Relaxed structures: TiIr2NiSi4

Shear strain was applied to TiIr2NiSi4 between [100] and [010]. The strain is the decrease of the right angle between them, in hundredths of a radian. Indices refer to the conventional cell of the ordered crystal (Pm). Only the atoms relaxed in the strained cells.

TiIr2NiSi4 (Pm), +1.12% shear strain between [100] and [010], relaxed in PBE (VASP):
8
Lattice="4.8336 0.0271 0 -0.0211 -3.7764 0 1.0214 0.0057 -6.2334" pbc="T T T"
Si 3.884 -1.856 -6.094
Ir 5.024 -3.746 -5.035
Ir 2.372 -1.895 -4.031
Si 4.648 -1.858 -3.414
Si 1.424 0.001 -2.892
Ti 3.655 -3.754 -1.745
Ni 1.272 -1.882 -1.54
Si 1.034 -3.762 -0.182

TiIr2NiSi4 (Pm), +2.25% shear strain between [100] and [010], relaxed in PBE (VASP):
8
Lattice="4.8336 0.0544 0 -0.0424 -3.7764 0 1.0214 0.0115 -6.2334" pbc="T T T"
Si 3.875 -1.824 -6.096
Ir 5.001 -3.716 -5.034
Ir 2.361 -1.901 -4.033
Si 4.637 -1.827 -3.414
Si 1.425 0.001 -2.892
Ti 3.634 -3.73 -1.745
Ni 1.262 -1.875 -1.541
Si 1.012 -3.747 -0.18

TiIr2NiSi4 (Pm), +3.38% shear strain between [100] and [010], relaxed in PBE (VASP):
8
Lattice="4.8336 0.0818 0 -0.0638 -3.7764 0 1.0214 0.0173 -6.2334" pbc="T T T"
Si 3.867 -1.792 -6.098
Ir 4.979 -3.685 -5.031
Ir 2.35 -1.908 -4.036
Si 4.625 -1.797 -3.415
Si 1.426 0.002 -2.892
Ti 3.613 -3.707 -1.743
Ni 1.25 -1.868 -1.541
Si 0.991 -3.732 -0.177
